Relaxed structures: MgFeO3

A uniaxial stress strained MgFeO3 along [0001]. Positive strain is tensile. Indices refer to the conventional cell of the ordered crystal (R-3). The atoms and the rest of the lattice relaxed, so that the only stress is the imposed one.

MgFeO3 (R-3), spin-polarized, unstable to distortion according to a learned potential, relaxed in PBEsol (Quantum ESPRESSO):
{"group": "R-3", "cell": {"a": 4.9, "c": 13.572}, "sites": [["Fe", "6c", 0, 0, 0.3406], ["Mg", "6c", 0, 0, 0.1403], ["O", "18f", 0.0158, 0.3772, 0.9233]]}

MgFeO3 (R-3), -2% uniaxial strain along [0001], spin-polarized, relaxed in PBEsol (Quantum ESPRESSO):
{"group": "R-3", "cell": {"a": 4.925, "c": 13.301}, "sites": [["Fe", "6c", 0, 0, 0.3412], ["Mg", "6c", 0, 0, 0.1392], ["O", "18f", 0.0163, 0.3778, 0.9229]]}

MgFeO3 (R-3), -1% uniaxial strain along [0001], spin-polarized, relaxed in PBEsol (Quantum ESPRESSO):
{"group": "R-3", "cell": {"a": 4.913, "c": 13.437}, "sites": [["Fe", "6c", 0, 0, 0.3409], ["Mg", "6c", 0, 0, 0.1397], ["O", "18f", 0.0161, 0.3775, 0.9231]]}

MgFeO3 (R-3), +1% uniaxial strain along [0001], spin-polarized, relaxed in PBEsol (Quantum ESPRESSO):
{"group": "R-3", "cell": {"a": 4.888, "c": 13.708}, "sites": [["Fe", "6c", 0, 0, 0.3403], ["Mg", "6c", 0, 0, 0.1407], ["O", "18f", 0.0155, 0.3768, 0.9236]]}

MgFeO3 (R-3), +2% uniaxial strain along [0001], spin-polarized, relaxed in PBEsol (Quantum ESPRESSO):
{"group": "R-3", "cell": {"a": 4.876, "c": 13.844}, "sites": [["Fe", "6c", 0, 0, 0.34], ["Mg", "6c", 0, 0, 0.1411], ["O", "18f", 0.0153, 0.3765, 0.9238]]}

MgFeO3 (R-3), +2% uniaxial strain along [0001], other dimensions held, spin-polarized, relaxed in PBEsol (Quantum ESPRESSO):
{"group": "R-3", "cell": {"a": 4.9, "c": 13.844}, "sites": [["Fe", "6c", 0, 0, 0.34], ["Mg", "6c", 0, 0, 0.1406], ["O", "18f", 0.0155, 0.6384, 0.924]]}
